Crystal record: ZrTi2SnTe8 (P2)

ZrTi2SnTe8 was derived from ZrSn3Se8 (P2/m; itself made from SnSe2 by substitution) by replacing 66.7% of the Sn by Ti in an ordered pattern, then replacing Se by Te.

The geometry is from r2SCAN+D3(BJ) (VASP, 450 eV cutoff) under symmetry constraints. Single-point runs followed with MGGAC (VASP) and LDA (GPAW). Values from rev-vdW-DF2 (VASP) follow a separate relaxation.

Computing times, on virtual CPUs of a shared AMD EPYC server
Method | k-points | One run
r2SCAN+D3(BJ) (VASP) | 6×5×5 | not given
r2SCAN+D3(BJ) (GPAW) | 6×5×5 | 11 min on 8 CPUs
rev-vdW-DF2 (VASP) | 6×5×5 | not given
LDA (GPAW) | 6×5×5 | 6.5 min on 4 CPUs
r2SCAN+rVV10 (VASP) | 6×5×5 | not given
MGGAC (VASP) | 6×5×5 | not given
HSE06+D3(BJ) (VASP) | 3×3×3 | not given
One run is the wall time to compute the 12-atom cell from scratch, at fixed geometry with those k-points, plus any analysis of its bands, orbitals and charges, which differs between methods.

MGGAC is a meta-GGA whose exchange comes from a model hole and depends on the kinetic energy density alone. The density of states is a broadened average over interpolated bands, and can be 20% or more from the value at the Fermi level itself.

The crystal is monoclinic (P2). Its primitive cell in fractional coordinates:
a, b, c = 6.591, 7.946, 6.835 Å; α, β, γ = 90°, 89.43°, 90°
Te 0.2631 0.9807 0.8352
Te 0.7418 0.7421 0.6756
Te 0.2523 0.5165 0.8245
Te 0.7366 0.2603 0.6453
Te 0.2634 0.2603 0.3547
Te 0.7369 0.9807 0.1648
Te 0.2582 0.7421 0.3244
Te 0.7477 0.5165 0.1755
Zr 0 0.9973 0.5
Ti 0 0.7499 0
Ti 0 0.5056 0.5
Sn 0 0.2482 0

Property | r2SCAN+D3(BJ) | rev-vdW-DF2 | MGGAC | LDA
Formation energy (eV/atom) | −0.678 | −0.574 | n/a | n/a
Volume per atom (Å³) | 29.83 | 29.39 | n/a | n/a
Density of states within 0.4 eV of E_F (states/eV per atom) | 0.40 | 0.49 | 0.34 | 0.49

It has no band gap in r2SCAN+D3(BJ), and the states at the Fermi level are mainly Te p and Ti d.